Computed properties of V4Re3 (R-3m)

This crystal was built from V4Mo3 (R-3m) by replacing Mo by Re.

How was it computed?
Structure relaxed by r2SCAN in the program VASP. Relaxed separately: PBEsol (VASP) and the machine-learned potential MACE-MPA-0.

Computing times, on virtual CPUs of a shared AMD EPYC server
Method | k-points | One run
r2SCAN (VASP) | 10×10×10 | not given
r2SCAN (GPAW) | 10×10×10 | 14 min on 8 CPUs
PBEsol (VASP) | 10×10×10 | not given
MACE-MPA-0 | n/a | under 1 s on 1 CPU
One run is the wall time to compute the 7-atom cell from scratch, at fixed geometry with those k-points, plus any analysis of its bands, orbitals and charges, which differs between methods.

The density of states is a broadened average over interpolated bands, and can be 20% or more from the value at the Fermi level itself.

What does the calculation predict?
Method | Formation energy (eV/atom) | Volume per atom (Å³) | Bulk modulus (GPa) | Density of states at E_F (states/eV per atom)
r2SCAN | −0.438 | 13.74 | n/a | 0.44
PBEsol | −0.361 | 13.50 | n/a | 0.48
MACE-MPA-0 | −0.350 | 14.14 | 334 | n/a

It has no band gap in r2SCAN, and the states at the Fermi level are mainly V d and Re d.

What is known of its stability?
At 0 K, MACE-MPA-0 finds no imaginary vibration in a supercell of 56 atoms.

Where are the atoms?
data_V4Re3
_symmetry_space_group_name_H-M 'R-3m'
_symmetry_Int_Tables_number 166
_cell_length_a 4.254
_cell_length_b 4.254
_cell_length_c 18.411
_cell_angle_alpha 90
_cell_angle_beta 90
_cell_angle_gamma 120
loop_
_atom_site_label
_atom_site_fract_x
_atom_site_fract_y
_atom_site_fract_z
V1 0 0 0.142
V2 0 0 0.2854
Re1 0 0 0
Re2 0 0 0.4291